Orthorhombic ScCoSn from first principles

The starting structure is that of Sc2Co (I4/mcm), with half of the Sc replaced by Sn in one ordered arrangement.

PBEsol: plane-wave DFT (GPAW), gave the structure
SevenNet-0: machine-learned potential, relaxed for itself

Computing times, on virtual CPUs of a shared server
Method | k-points | One run
PBEsol (GPAW) | 9×9×9 | 4 min on 8 CPUs
SevenNet-0 | n/a | under 1 s on 1 CPU
One run is the wall time to compute the 6-atom cell from scratch, at fixed geometry with those k-points, plus any analysis of its bands, orbitals and charges, which differs between methods.

The density of states is a broadened average over interpolated bands, and can be 20% or more from the value at the Fermi level itself. The properties listed below are for a state with no moment on Co.

The crystal is orthorhombic (Fmmm). Its primitive cell in POSCAR format:
ScCoSn
1.0
0 4.2521 4.5083
2.6947 0 4.5083
2.6947 4.2521 0
Sc Co Sn
2 2 2
Direct
0.3186 0.6814 0.3186
0.6814 0.3186 0.6814
0.25 0.25 0.25
0.75 0.75 0.75
0.1664 0.1664 0.8336
0.8336 0.8336 0.1664

Formation energy (eV/atom): PBEsol gives −0.342, SevenNet-0 gives −0.365
Volume per atom (Å³): PBEsol gives 17.22, SevenNet-0 gives 17.88
Bulk modulus (GPa): SevenNet-0 gives 82
Density of states at E_F (states/eV per atom): PBEsol gives 1.01
Shear modulus (GPa): SevenNet-0 gives 13
Highest phonon at Γ (cm⁻¹): SevenNet-0 gives 241

It has no band gap in PBEsol, and the states at the Fermi level are mainly Co d and Sc d.

At 0 K, PBEsol in the program VASP finds no imaginary vibration at the zone centre, though SevenNet-0 finds it unstable, with imaginary vibration in a supercell of 48 atoms (down to 27i cm⁻¹).